ZnAg2TiS4 (I-4)

ZnAg2TiS4 was built from MgAg2TiS4 (I-4) by replacing Mg by Zn.

The geometry is from r2SCAN (our DFT code, 500 eV cutoff) under symmetry constraints. Single-point runs followed with the hybrid HSE06 (our DFT code). Values from PBEsol (our DFT code) follow a separate relaxation.

Computing times, on virtual CPUs of a shared AMD EPYC server
Method | k-points | One run
r2SCAN (our DFT code) | 6×6×6 | 78 s on 1 CPU
PBEsol (our DFT code) | 6×6×6 | 37 s on 1 CPU
OFR2 (VASP) | 6×6×6 | not given
HSE06 (our DFT code) | 4×4×4 | 46 s on 2 CPUs
RS-DDH+SOC (our DFT code) | 4×4×4 | 3.1 min on 6 CPUs
PBEsol+DMFT (w2dynamics) | 6×6×6 | not given
One run is the wall time to compute the 8-atom cell from scratch, at fixed geometry with those k-points, plus any analysis of its bands, orbitals and charges, which differs between methods. One run of RS-DDH+SOC (our DFT code) leaves out the run for its permittivity. DMFT's k-points and times are for primitive cells, which can have fewer atoms, and one run covers its bands and all the iterations of its loop.

The formation energy's elemental references include the S8 molecule.

Property | Method and value
Band gap (eV) | r2SCAN gives 1.29, HSE06 gives 2.08, PBEsol gives 0.95
Formation energy (eV/atom) | r2SCAN gives −0.850, PBEsol gives −0.689
Volume per atom (Å³) | r2SCAN gives 21.80, PBEsol gives 21.02
Mean static permittivity | r2SCAN gives 11.2, PBEsol gives 12.8
Bulk modulus (GPa) | PBEsol gives 72
Harmonic-mean electron mass (m_e) | r2SCAN gives 0.837, PBEsol gives 0.782

In r2SCAN the gap is indirect; the valence edge is mainly S p and Ag d; the conduction edge is mainly Ti d. The machine-learned potential MACE-MPA-0 disagrees on the bulk modulus, giving 53 GPa. Dynamical mean-field theory (PBEsol+DMFT in w2dynamics; U = 3.7 eV and J = 0.57 eV on Ti d; a static U of 3 eV on S p) describes the paramagnet at 600 K. Such results depend on U and J, and a gap is typically 0.6 eV off. The paramagnet is an insulator, whose states are 6% Ti d just below the gap and 77% just above. It has a gap of about 1.1 eV and no large unscreened d moment.

At 0 K, r2SCAN finds no imaginary vibration at the zone centre.

data_ZnAg2TiS4
_symmetry_space_group_name_H-M 'I-4'
_symmetry_Int_Tables_number 82
_cell_length_a 5.711
_cell_length_b 5.711
_cell_length_c 10.693
_cell_angle_alpha 90
_cell_angle_beta 90
_cell_angle_gamma 90
loop_
_atom_site_label
_atom_site_fract_x
_atom_site_fract_y
_atom_site_fract_z
Zn1 0 0 0.5
S1 0.2134 0.2537 0.3733
Ti1 0 0.5 0.25
Ag1 0 0 0
Ag2 0.5 0 0.25

Ti has 4 S at 2.28 Å; Zn has 4 S at 2.33 Å; Ag has 4 S at 2.55 Å.